Relaxed structures: ScTi2Co

Superlattices of ScTi2Co and YTi2Co were built with (010) interfaces. Each has n planes of Sc and then n of Y, and n was varied. Indices refer to the conventional cell of the ordered crystal (P21/m). Each stands free: its atoms and lattice relaxed, so the two kinds of layer share one in-plane lattice. The two pure crystals are given unstrained, in the same structure.

ScTi2Co (P21/m), relaxed in PBEsol (VASP):
{"group": "P2_1/m", "cell": {"a": 5.788, "b": 3.052, "c": 7.532, "beta": 100.04}, "sites": [["Co", "2e", 0.3176, 0.25, 0.7223], ["Sc", "2e", 0.2402, 0.75, 0.4434], ["Ti", "2e", 0.0893, 0.75, 0.8634], ["Ti", "2e", 0.3972, 0.25, 0.1228]]}

YScTi4Co2 (Pm), 1 + 1 superlattice, relaxed in PBEsol (VASP):
{"group": "Pm", "cell": {"a": 5.878, "b": 3.108, "c": 7.624, "beta": 100.68}, "sites": [["Co", "1a", 0.6863, 0, 0.2651], ["Co", "1b", 0.3159, 0.5, 0.7271], ["Sc", "1a", 0.2356, 0, 0.441], ["Ti", "1a", 0.0983, 0, 0.8703], ["Ti", "1a", 0.5935, 0, 0.882], ["Ti", "1b", 0.3981, 0.5, 0.1247], ["Ti", "1b", 0.911, 0.5, 0.1316], ["Y", "1b", 0.7613, 0.5, 0.5582]]}

YScTi4Co2 (P-1), 2 + 2 superlattice, relaxed in PBEsol (VASP):
{"group": "P-1", "cell": {"a": 5.87, "b": 6.219, "c": 7.621, "alpha": 89.99, "beta": 79.46, "gamma": 89.96}, "sites": [["Co", "2i", 0.3157, 0.6281, 0.2646], ["Co", "2i", 0.3163, 0.1217, 0.2739], ["Sc", "2i", 0.24, 0.8759, 0.5538], ["Ti", "2i", 0.0932, 0.8811, 0.1318], ["Ti", "2i", 0.0949, 0.3694, 0.1293], ["Ti", "2i", 0.4013, 0.1213, 0.8796], ["Ti", "2i", 0.4024, 0.629, 0.8788], ["Y", "2i", 0.2352, 0.3743, 0.5633]]}

YTi2Co (P21/m), relaxed in PBEsol (VASP):
{"group": "P2_1/m", "cell": {"a": 5.964, "b": 3.154, "c": 7.726, "beta": 101.0}, "sites": [["Co", "2e", 0.3136, 0.25, 0.7389], ["Ti", "2e", 0.0996, 0.75, 0.8753], ["Ti", "2e", 0.4073, 0.25, 0.1194], ["Y", "2e", 0.2348, 0.75, 0.4379]]}
